Relaxed structures from a DFT study of H on N's site in AlN (P63mc)

They can include metastable forms and reference structures, such as a clean host or a free molecule. Learned potentials proposed many of the starting structures, and made any amorphous part.

A periodic cell (Al32HN31, charge -2), relaxed in DD-RSH-CAM:
64
Lattice="7.7677 2.6908 -4.9791 -1.5535 8.0724 -4.9791 7.7677 2.6908 4.9791" pbc="T T T"
N 7.806 9.837 -8.043
N 4.694 9.961 -8.025
Al 3.13 9.003 -7.453
Al 6.225 9.003 -7.452
N 7.786 6.292 -5.642
N 3.117 8.949 -5.555
N 6.223 8.956 -5.557
N 4.672 6.271 -5.544
N 9.342 8.947 -5.538
N 10.906 11.654 -5.535
Al 7.819 4.468 -4.971
Al 9.297 7.134 -4.951
Al 0.016 7.19 -4.965
Al 3.122 7.166 -4.955
Al 7.778 9.858 -4.984
Al 10.883 9.861 -4.952
Al 12.455 12.598 -4.953
Al 4.709 4.471 -4.946
Al 6.249 7.14 -4.948
Al 4.66 9.834 -4.943
H 6.763 5.055 -3.717
N 1.572 4.487 -3.061
N 4.592 4.465 -3.054
N 10.935 4.468 -3.061
N 3.127 7.164 -3.051
N 6.202 7.231 -3.055
N 12.396 7.189 -3.052
N 4.676 9.844 -3.054
N 7.778 9.847 -3.09
N 10.871 9.87 -3.054
N 13.953 9.89 -3.059
N 9.261 7.104 -3.047
Al 9.249 3.641 -2.559
Al 3.095 3.572 -2.464
Al 1.577 6.266 -2.462
Al 4.703 6.251 -2.469
Al 10.854 6.253 -2.473
Al 9.305 8.932 -2.475
Al 3.136 8.954 -2.459
Al 6.229 8.977 -2.464
Al 12.425 8.973 -2.459
Al 6.289 3.792 -2.394
Al 7.637 6.075 -2.42
N 1.614 0.86 -0.69
N 13.988 6.259 -0.654
N 3.092 3.569 -0.563
N 9.359 3.566 -0.578
N 4.665 6.274 -0.56
N 10.893 6.276 -0.578
N 6.225 8.987 -0.563
N 9.343 8.968 -0.577
N 6.142 3.529 -0.468
N 7.782 6.356 -0.484
Al 7.744 4.493 -0.125
Al 3.101 1.773 0.018
Al 4.635 4.471 0.039
Al 10.888 4.48 -0.004
Al 6.216 7.197 0.03
Al 9.346 7.186 0.028
N 7.771 4.482 1.848
N 10.894 4.485 1.891
Al 6.219 3.587 2.445
Al 9.331 3.58 2.427
Al 7.767 6.277 2.44

A periodic cell (Al32HN31, charge -3, net moment 1 μB), relaxed in DD-RSH-CAM:
64
Lattice="7.7677 2.6908 -4.9791 -1.5535 8.0724 -4.9791 7.7677 2.6908 4.9791" pbc="T T T"
N 7.829 9.838 -8.025
N 4.619 9.865 -8.026
Al 6.218 9.028 -7.46
Al 3.098 8.996 -7.439
N 7.762 6.373 -5.699
N 4.655 6.305 -5.564
N 6.214 8.989 -5.556
N 3.091 8.973 -5.541
N 9.351 8.967 -5.549
N 10.915 11.68 -5.549
Al 4.69 4.502 -4.964
Al 3.105 7.19 -4.954
Al 6.236 7.177 -4.962
Al 9.293 7.162 -4.96
Al 4.647 9.876 -4.963
Al 7.791 9.862 -4.959
Al 10.883 9.89 -4.964
Al 7.739 4.574 -4.889
Al -0.013 7.247 -4.94
Al 12.456 12.636 -4.944
H 7.782 3.332 -3.668
N 1.58 4.495 -3.099
N 4.643 4.483 -3.072
N 10.902 4.476 -3.057
N 3.133 7.179 -3.056
N 6.2 7.249 -3.071
N 9.319 7.225 -3.067
N 12.387 7.214 -3.075
N 4.666 9.88 -3.071
N 7.765 9.879 -3.064
N 10.858 9.893 -3.062
N 13.948 9.908 -3.096
Al 7.752 6.063 -2.584
Al 3.118 3.6 -2.479
Al 6.407 3.693 -2.489
Al 1.582 6.271 -2.47
Al 4.715 6.27 -2.494
Al 10.835 6.274 -2.487
Al 3.123 8.98 -2.469
Al 6.217 8.997 -2.469
Al 9.305 8.983 -2.469
Al 12.417 8.998 -2.485
Al 9.178 3.65 -2.441
N 1.566 0.928 -0.652
N 13.948 6.305 -0.675
N 3.089 3.6 -0.579
N 4.663 6.296 -0.584
N 7.767 6.341 -0.566
N 10.881 6.295 -0.585
N 6.218 9.015 -0.571
N 9.32 9.004 -0.573
N 6.139 3.568 -0.51
N 9.42 3.554 -0.486
Al 7.775 4.48 -0.178
Al 3.069 1.807 0.029
Al 4.637 4.495 0.013
Al 10.91 4.499 0.021
Al 6.222 7.21 -0.012
Al 9.318 7.197 -0.014
N 7.758 4.511 1.825
N 10.886 4.511 1.914
Al 6.208 3.624 2.433
Al 9.302 3.624 2.447
Al 7.76 6.306 2.405

A periodic cell (Al32HN31, charge -4), relaxed in DD-RSH-CAM:
64
Lattice="7.7677 2.6908 -4.9791 -1.5535 8.0724 -4.9791 7.7677 2.6908 4.9791" pbc="T T T"
N 4.609 9.87 -8.022
N 7.829 9.854 -8.026
Al 6.216 9.043 -7.464
Al 3.093 9.001 -7.438
N 7.754 6.379 -5.711
N 4.654 6.303 -5.564
N 6.214 8.989 -5.563
N 9.352 8.961 -5.553
N 3.09 8.966 -5.543
N 10.924 11.672 -5.541
Al 4.694 4.496 -4.961
Al 6.24 7.169 -4.955
Al 4.646 9.867 -4.958
Al 7.792 9.864 -4.974
Al 10.882 9.882 -4.963
Al 9.279 7.144 -4.938
Al -0.008 7.248 -4.938
Al 3.108 7.189 -4.946
Al 12.459 12.64 -4.937
Al 7.769 4.584 -4.818
H 7.768 3.338 -3.622
N 1.556 4.5 -3.101
N 4.565 4.475 -3.079
N 10.996 4.476 -3.056
N 3.146 7.17 -3.051
N 12.387 7.219 -3.068
N 6.202 7.262 -3.076
N 9.335 7.264 -3.06
N 4.696 9.876 -3.066
N 7.772 9.882 -3.075
N 10.861 9.903 -3.062
N 13.936 9.917 -3.099
Al 7.774 5.973 -2.596
Al 3.076 3.594 -2.475
Al 6.345 3.745 -2.501
Al 9.208 3.744 -2.499
Al 4.743 6.248 -2.498
Al 1.58 6.275 -2.471
Al 10.82 6.265 -2.491
Al 3.169 8.97 -2.461
Al 6.236 8.993 -2.469
Al 9.31 8.997 -2.466
Al 12.414 9 -2.483
N 1.577 0.906 -0.673
N 13.951 6.297 -0.674
N 3.078 3.594 -0.576
N 4.664 6.288 -0.582
N 10.879 6.291 -0.588
N 6.222 9.015 -0.567
N 9.325 9.006 -0.567
N 6.119 3.55 -0.495
N 9.418 3.551 -0.502
N 7.766 6.35 -0.549
Al 7.764 4.482 -0.224
Al 3.057 1.804 0.045
Al 4.629 4.486 0.021
Al 10.906 4.494 0.01
Al 6.223 7.208 -0.015
Al 9.316 7.194 -0.018
N 7.754 4.51 1.815
N 10.877 4.507 1.906
Al 6.21 3.622 2.435
Al 9.295 3.62 2.437
Al 7.745 6.305 2.398

A periodic cell (Al32HN31, charge -2, net moment 2 μB), relaxed in DD-RSH-CAM:
64
Lattice="7.7677 2.6908 -4.9791 -1.5535 8.0724 -4.9791 7.7677 2.6908 4.9791" pbc="T T T"
N 4.633 9.839 -8.04
N 7.805 9.841 -8.035
Al 6.221 8.997 -7.458
Al 3.099 8.969 -7.446
N 7.787 6.3 -5.625
N 6.22 8.955 -5.553
N 4.672 6.271 -5.546
N 3.103 8.955 -5.547
N 9.34 8.957 -5.55
N 10.894 11.649 -5.549
Al 3.119 7.168 -4.953
Al 9.313 7.154 -4.955
Al 4.661 9.849 -4.963
Al 7.778 9.86 -4.978
Al 10.883 9.861 -4.958
Al 12.442 12.574 -4.955
Al 4.704 4.471 -4.943
Al 7.766 4.484 -4.91
Al 6.247 7.143 -4.943
Al 0 7.196 -4.944
H 6.75 5.072 -3.692
N 1.572 4.481 -3.069
N 10.914 4.464 -3.056
N 3.135 7.158 -3.055
N 9.33 7.212 -3.061
N 12.41 7.182 -3.066
N 4.673 9.851 -3.069
N 7.772 9.867 -3.073
N 10.873 9.866 -3.057
N 13.967 9.878 -3.066
N 4.632 4.453 -3.042
N 6.226 7.216 -3.042
Al 3.106 3.572 -2.466
Al 6.337 3.633 -2.493
Al 9.179 3.669 -2.517
Al 7.789 6.148 -2.493
Al 1.573 6.271 -2.47
Al 4.705 6.252 -2.475
Al 10.854 6.258 -2.478
Al 3.123 8.955 -2.47
Al 6.227 8.977 -2.466
Al 9.317 8.975 -2.467
Al 12.429 8.968 -2.469
N 1.573 0.885 -0.629
N 3.1 3.574 -0.567
N 9.354 3.568 -0.552
N 13.972 6.25 -0.646
N 4.669 6.273 -0.569
N 10.889 6.279 -0.574
N 6.222 8.981 -0.567
N 9.331 8.979 -0.568
N 6.178 3.556 -0.532
N 7.777 6.324 -0.532
Al 7.767 4.484 -0.082
Al 3.089 1.782 0.035
Al 4.653 4.471 0.016
Al 10.884 4.478 0.001
Al 6.222 7.188 0.016
Al 9.335 7.183 0.016
N 7.762 4.487 1.865
N 10.875 4.48 1.906
Al 6.213 3.585 2.46
Al 9.311 3.593 2.466
Al 7.769 6.28 2.46

A periodic cell (Al32HN31, charge +1, net moment 1 μB), relaxed in HSE06:
64
Lattice="7.7677 2.6908 -4.9791 -1.5535 8.0724 -4.9791 7.7677 2.6908 4.9791" pbc="T T T"
N 4.66 9.852 -8.047
N 7.754 9.937 -8.014
Al 3.105 8.954 -7.441
Al 6.224 8.98 -7.431
N 4.668 6.279 -5.543
N 7.769 6.265 -5.535
N 3.115 8.971 -5.548
N 6.229 8.959 -5.534
N 9.324 8.967 -5.549
N 10.876 11.652 -5.545
Al 7.702 4.452 -5.189
Al 4.644 4.489 -4.975
Al 3.116 7.179 -4.95
Al 9.329 7.179 -4.96
Al 4.677 9.857 -4.972
Al 10.875 9.86 -4.954
Al 12.426 12.541 -4.974
Al -0.003 7.186 -4.941
Al 6.22 7.164 -4.946
Al 7.781 9.845 -4.932
H 7.326 4.306 -3.451
N 4.629 4.487 -3.069
N 10.925 4.496 -3.066
N 3.121 7.178 -3.054
N 9.349 7.201 -3.063
N 12.434 7.185 -3.077
N 4.691 9.847 -3.081
N 10.886 9.869 -3.052
N 1.543 4.508 -3.038
N 6.263 7.125 -3.037
N 7.776 9.86 -3.038
N 13.984 9.884 -3.045
Al 6.08 3.518 -2.478
Al -0.006 3.603 -2.48
Al 3.081 3.594 -2.458
Al 1.558 6.304 -2.461
Al 4.667 6.276 -2.461
Al 10.888 6.285 -2.467
Al 3.142 8.963 -2.468
Al 6.236 8.954 -2.463
Al 9.339 8.989 -2.453
Al 12.438 8.976 -2.466
Al 9.439 3.626 -2.371
Al 7.852 6.351 -2.379
N 3.112 3.591 -0.566
N 6.243 3.602 -0.61
N 13.922 6.242 -0.635
N 4.671 6.285 -0.566
N 10.864 6.281 -0.565
N 6.221 8.974 -0.565
N 9.322 8.986 -0.551
N 1.54 0.906 -0.55
N 9.347 3.575 -0.506
N 7.772 6.301 -0.515
Al 3.116 1.8 0.017
Al 4.662 4.497 0.01
Al 7.79 4.496 0.024
Al 10.898 4.495 0.048
Al 6.205 7.192 0.042
Al 9.335 7.2 0.05
N 7.764 4.484 1.94
N 10.881 4.491 1.94
Al 6.194 3.565 2.46
Al 9.331 3.581 2.501

A periodic cell (Al32HN31, charge +1, net moment 1 μB), relaxed in DD-RSH-CAM:
64
Lattice="7.7677 2.6908 -4.9791 -1.5535 8.0724 -4.9791 7.7677 2.6908 4.9791" pbc="T T T"
N 4.655 9.848 -8.045
N 7.758 9.928 -8.016
Al 3.102 8.949 -7.44
Al 6.223 8.983 -7.432
N 4.668 6.276 -5.542
N 7.769 6.266 -5.541
N 3.113 8.974 -5.548
N 6.229 8.959 -5.538
N 9.323 8.963 -5.542
N 10.876 11.652 -5.549
Al 7.705 4.452 -5.197
Al 3.116 7.182 -4.952
Al 9.33 7.172 -4.957
Al 4.677 9.853 -4.968
Al 10.875 9.862 -4.956
Al 12.422 12.543 -4.974
Al -0.001 7.191 -4.944
Al 6.221 7.164 -4.946
Al 7.778 9.848 -4.935
H 7.336 4.278 -3.458
N 4.632 4.488 -3.07
N 10.926 4.494 -3.061
N 3.123 7.173 -3.053
N 9.351 7.203 -3.059
N 12.43 7.18 -3.078
N 4.683 9.851 -3.079
N 10.881 9.865 -3.057
N 1.547 4.503 -3.04
N 6.263 7.133 -3.038
N 7.778 9.861 -3.04
N 13.983 9.886 -3.044
Al 6.077 3.513 -2.478
Al -0.004 3.606 -2.485
Al 3.083 3.593 -2.457
Al 1.56 6.295 -2.456
Al 4.674 6.276 -2.46
Al 10.887 6.284 -2.465
Al 3.143 8.96 -2.468
Al 6.23 8.962 -2.462
Al 9.338 8.989 -2.452
Al 12.435 8.972 -2.468
Al 9.45 3.611 -2.368
Al 7.85 6.371 -2.369
N 1.542 0.908 -0.56
N 3.115 3.589 -0.565
N 6.238 3.596 -0.61
N 13.927 6.242 -0.639
N 4.665 6.282 -0.568
N 10.864 6.279 -0.565
N 6.221 8.975 -0.561
N 9.323 8.982 -0.55
N 9.352 3.58 -0.506
N 7.774 6.305 -0.508
Al 3.114 1.8 0.021
Al 4.661 4.498 0.013
Al 7.787 4.493 0.02
Al 6.2 7.189 0.041
Al 12.413 7.173 0.002
Al 10.903 4.496 0.051
Al 9.338 7.197 0.052
N 7.766 4.486 1.938
N 10.883 4.492 1.941
Al 6.193 3.568 2.458
Al 9.334 3.582 2.494

A periodic cell (Al32HN31, charge -1, atomic moments summing to 0.4 μB), relaxed in r2SCAN:
64
Lattice="7.7677 2.6908 -4.9791 -1.5535 8.0724 -4.9791 7.7677 2.6908 4.9791" pbc="T T T"
N 4.629 9.872 -8.033
N 7.72 9.937 -8.036
Al 3.081 8.972 -7.442
Al 6.183 8.992 -7.446
N 7.719 6.302 -5.634
N 9.3 8.945 -5.552
N 4.632 6.268 -5.547
N 3.071 8.954 -5.543
N 6.184 8.952 -5.546
N 10.872 11.644 -5.534
Al 4.649 4.47 -4.954
Al 7.762 4.505 -5.033
Al -0.032 7.181 -4.963
Al 6.197 7.15 -4.963
Al 4.629 9.845 -4.953
Al 7.748 9.834 -4.956
Al 10.847 9.851 -4.95
Al 12.413 12.563 -4.954
Al 9.272 7.136 -4.943
Al 3.081 7.164 -4.948
H 8.748 5.023 -3.759
N 1.521 4.496 -3.068
N 4.612 4.462 -3.056
N 6.238 7.102 -3.059
N 12.396 7.169 -3.057
N 4.665 9.827 -3.056
N 7.747 9.835 -3.066
N 13.935 9.887 -3.074
N 10.914 4.459 -3.039
N 3.098 7.159 -3.049
N 9.3 7.188 -3.04
N 10.843 9.862 -3.048
Al 3.067 3.581 -2.464
Al 6.246 3.633 -2.467
Al 7.813 6.085 -2.465
Al 4.655 6.243 -2.47
Al 1.516 6.296 -2.472
Al 10.842 6.256 -2.465
Al 3.111 8.947 -2.451
Al 6.221 8.916 -2.47
Al 9.291 8.956 -2.455
Al 12.401 8.962 -2.469
Al 9.246 3.716 -2.426
N 1.533 0.856 -0.639
N 3.064 3.569 -0.567
N 4.632 6.261 -0.569
N 10.857 6.267 -0.562
N 13.955 6.265 -0.615
N 6.189 8.959 -0.57
N 9.295 8.969 -0.556
N 9.338 3.548 -0.508
N 6.154 3.556 -0.534
N 7.741 6.295 -0.532
Al 7.745 4.468 -0.054
Al 3.047 1.777 0.041
Al 4.616 4.465 0.025
Al 10.87 4.472 0.028
Al 6.182 7.17 0.012
Al 9.3 7.173 0.017
N 7.739 4.478 1.881
N 10.852 4.482 1.922
Al 7.728 6.281 2.45
Al 6.195 3.569 2.469
Al 9.291 3.568 2.459
